Crystal record: W2Rh3Zn (P4/mmm)

The starting structure is a calculated one from the Alexandria database (agm005783171).

r2SCAN: meta-GGA DFT (our DFT code), gave the structure
HSE06: hybrid DFT (our DFT code), at the r2SCAN geometry
PBEsol: plane-wave DFT (our DFT code), relaxed for itself
PET-MAD-S 1.6: machine-learned potential, relaxed for itself

Computing times, on virtual CPUs of a shared Intel Xeon server
Method | k-points | One run
r2SCAN (our DFT code) | 13×13×3 | 56 s on 1 CPU
r2SCAN (VASP) | 13×13×3 | not given
PBEsol (our DFT code) | 13×13×3 | 36 s on 1 CPU
r2SCAN+SOC (our DFT code) | 13×13×3 | 2.1 min on 1 CPU
HSE06 (our DFT code) | 12×12×3 | 49 s on 6 CPUs
HSEsol (our DFT code) | 12×12×3 | 52 s on 6 CPUs
PET-MAD-S 1.6 | n/a | under 1 s on 1 CPU
One run is the wall time to compute the 6-atom cell from scratch, at fixed geometry with those k-points, plus any analysis of its bands, orbitals and charges, which differs between methods.

HSE06 tends to make a metal's bands too wide and its moments too large, so a GGA is often nearer to measurement. The density of states is a broadened average over interpolated bands, and can be 20% or more from the value at the Fermi level itself.

data_W2Rh3Zn
_symmetry_space_group_name_H-M 'P4/mmm'
_symmetry_Int_Tables_number 123
_cell_length_a 2.784
_cell_length_b 2.784
_cell_length_c 10.998
_cell_angle_alpha 90
_cell_angle_beta 90
_cell_angle_gamma 90
loop_
_atom_site_label
_atom_site_fract_x
_atom_site_fract_y
_atom_site_fract_z
Zn1 0 0 0.5
Rh1 0.5 0.5 0
Rh2 0.5 0.5 0.341
W1 0 0 0.1755

Formation energy (eV/atom): r2SCAN gives −0.278, PBEsol gives −0.287, PET-MAD-S 1.6 gives −0.267
Volume per atom (Å³): r2SCAN gives 14.21, PBEsol gives 14.04, PET-MAD-S 1.6 gives 14.20
Bulk modulus (GPa): PBEsol gives 267, PET-MAD-S 1.6 gives 229
Density of states at E_F (states/eV per atom): r2SCAN gives 0.52, HSE06 gives 0.41, PBEsol gives 0.53
Shear modulus (GPa): PBEsol gives 136, PET-MAD-S 1.6 gives 103
Debye temperature from elasticity (K): PBEsol gives 419, PET-MAD-S 1.6 gives 367
Highest phonon at Γ (cm⁻¹): PBEsol gives 239, PET-MAD-S 1.6 gives 235

It has no band gap in r2SCAN, and the states at the Fermi level are mainly Rh d and W d. It has none in HSE06 or HSEsol either.

At 0 K, PBEsol finds no imaginary vibration at the zone centre.